Tetragonal TiPd7 from first principles

The starting structure is a calculated one from the Alexandria database (agm005548080).

Our DFT code relaxed the cell in r2SCAN, with our DFT code's soft PAW datasets, plane waves to 500 eV, Gaussian smearing of 0.1 eV. A copy was also relaxed with the hybrid HSE06 (our DFT code), PBEsol (our DFT code) and the machine-learned potential MACE-MPA-0.

Computing times, on virtual CPUs of a shared AMD EPYC server
Method | k-points | One run
r2SCAN (our DFT code) | 9×9×9 | 67 s on 1 CPU
r2SCAN (VASP) | 9×9×9 | not given
PBEsol (our DFT code) | 9×9×9 | 38 s on 1 CPU
r2SCAN+SOC (VASP) | 9×9×9 | not given
r2SCAN+rVV10 (our DFT code) | 9×9×9 | 46 s on 2 CPUs
HSE06 (our DFT code) | 7×7×7 | 48 s on 8 CPUs
MACE-MPA-0 | n/a | under 1 s on 1 CPU
PBEsol+DMFT (w2dynamics) | 10×10×10 | not given
One run is the wall time to compute the 8-atom cell from scratch, at fixed geometry with those k-points, plus any analysis of its bands, orbitals and charges, which differs between methods. DMFT's k-points and times are for primitive cells, which can have fewer atoms, and one run covers its bands and all the iterations of its loop.

HSE06 tends to make a metal's bands too wide and its moments too large, so a GGA is often nearer to measurement. The density of states is a broadened average over interpolated bands, and can be 20% or more from the value at the Fermi level itself.

data_TiPd7
_symmetry_space_group_name_H-M 'I4/mmm'
_symmetry_Int_Tables_number 139
_cell_length_a 3.904
_cell_length_b 3.904
_cell_length_c 15.602
_cell_angle_alpha 90
_cell_angle_beta 90
_cell_angle_gamma 90
loop_
_atom_site_label
_atom_site_fract_x
_atom_site_fract_y
_atom_site_fract_z
Ti1 0 0 0
Pd1 0 0 0.5
Pd2 0 0 0.251
Pd3 0 0.5 0.1208

At 0 K, PBEsol finds no imaginary vibration at the zone centre.

Formation energy (eV/atom): r2SCAN gives −0.390, HSE06 gives −0.481, PBEsol gives −0.384, MACE-MPA-0 gives −0.360
Volume per atom (Å³): r2SCAN gives 14.86, HSE06 gives 14.84, PBEsol gives 14.52, MACE-MPA-0 gives 15.30
Bulk modulus (GPa): r2SCAN gives 187, PBEsol gives 203, MACE-MPA-0 gives 165
Density of states at E_F (states/eV per atom): r2SCAN gives 0.82, HSE06 gives 0.45, PBEsol gives 0.92
Shear modulus (GPa): r2SCAN gives 66, PBEsol gives 75, MACE-MPA-0 gives 63
Debye temperature from elasticity (K): r2SCAN gives 331, PBEsol gives 353, MACE-MPA-0 gives 327

It has no band gap in r2SCAN, and the states at the Fermi level are mainly Pd d. It has none in HSE06 either. Dynamical mean-field theory (PBEsol+DMFT in w2dynamics; U = 5.1 eV and J = 0.7 eV on Pd d; U = 3.7 eV and J = 0.57 eV on Ti d) describes the paramagnet at 600 K. Such results depend on U and J. The paramagnet is a Fermi liquid. It has a mass enhancement of 1.1 and no large unscreened d moment.